Relaxed structures: TaMo4

In TaMo4, one Ta atom in 5 was replaced by Ti, Zr or Hf. All runs used one cell of 25 atoms, in which the atoms and the lattice relaxed.

TaMo4 (I4/m), relaxed in LDA (VASP):
{"group": "I4/m", "cell": {"a": 7.027, "c": 3.14}, "sites": [["Mo", "8h", 0.1006, 0.3029, 0], ["Ta", "2b", 0, 0, 0.5]]}

Ti substituting for Ta in TaMo4 (I4/m), 1 in 5, relaxed in LDA (VASP):
{"group": "I4/m", "cell": {"a": 7.011, "c": 15.674}, "sites": [["Mo", "8h", 0.1024, 0.6964, 0], ["Mo", "16i", 0.1005, 0.6969, 0.1998], ["Mo", "16i", 0.1006, 0.698, 0.4004], ["Ta", "4e", 0, 0, 0.1], ["Ta", "4e", 0, 0, 0.3007], ["Ti", "2b", 0, 0, 0.5]]}

Zr substituting for Ta in TaMo4 (I4/m), 1 in 5, relaxed in LDA (VASP):
{"group": "I4/m", "cell": {"a": 7.04, "c": 15.74}, "sites": [["Mo", "8h", 0.0996, 0.6976, 0], ["Mo", "16i", 0.1001, 0.697, 0.1998], ["Mo", "16i", 0.1021, 0.6948, 0.399], ["Ta", "4e", 0, 0, 0.1], ["Ta", "4e", 0, 0, 0.2993], ["Zr", "2b", 0, 0, 0.5]]}

Hf substituting for Ta in TaMo4 (I4/m), 1 in 5, relaxed in LDA (VASP):
{"group": "I4/m", "cell": {"a": 7.036, "c": 15.729}, "sites": [["Hf", "2b", 0, 0, 0.5], ["Mo", "8h", 0.1007, 0.6974, 0], ["Mo", "16i", 0.1001, 0.6971, 0.1998], ["Mo", "16i", 0.102, 0.695, 0.3992], ["Ta", "4e", 0, 0, 0.1], ["Ta", "4e", 0, 0, 0.2998]]}
